Computed properties of In5NP2As2 (Cm)

The starting structure is that of InP (F-43m), with 2/5 of the P replaced by As and 1/5 of the P replaced by N in one ordered arrangement.

Method
Our DFT code relaxed the cell in r2SCAN, with our DFT code's soft PAW datasets, plane waves to 500 eV, Gaussian smearing of 0.02 eV. That geometry also served for the hybrid HISS (our DFT code). A copy was also relaxed with PBEsol (our DFT code).

Computing times, on virtual CPUs of a shared AMD EPYC server
Method | k-points | One run
r2SCAN (our DFT code) | 7×7×7 | 3.4 min on 2 CPUs
r2SCAN (VASP) | 7×7×7 | not given
PBEsol (our DFT code) | 7×7×7 | 3.1 min on 1 CPU
r2SCAN+rVV10+SOC (our DFT code) | 7×7×7 | 4.4 min on 4 CPUs
HISS (our DFT code) | 4×4×4 | 1.9 min on 2 CPUs
One run is the wall time to compute the 10-atom cell from scratch, at fixed geometry with those k-points, plus any analysis of its bands, orbitals and charges, which differs between methods.

The formation energy's elemental references include orthorhombic P. HISS is a doubly range-separated hybrid on PBE, with exact exchange only at middle range.

Structure
The crystal is monoclinic (Cm). Its primitive cell in extended XYZ format, in Å:
10
Lattice="0 -4.109 0 -6.7915 2.0545 0.041 -1.7994 2.0545 -8.7021" pbc="T T T"
N -2.51 0 -0.434
P -8.068 2.054 -7.476
P -5.484 -2.054 -2
As -1.781 -2.054 -3.726
As -4.895 0 -5.796
In -0.354 0 -0.052
In -2.996 -2.054 -1.385
In -5.982 0 -3.408
In -2.349 0 -5.219
In -5.489 2.054 -7.292

Properties
Property | Method and value
Band gap (eV) | r2SCAN gives 0.00, HISS gives 0.47, PBEsol gives 0.00
Formation energy (eV/atom) | r2SCAN gives −0.244, PBEsol gives −0.086
Volume per atom (Å³) | r2SCAN gives 24.31, PBEsol gives 24.01
Bulk modulus (GPa) | PBEsol gives 69

It has no band gap in r2SCAN.

Stability
At 0 K, PBEsol finds no imaginary vibration at the zone centre.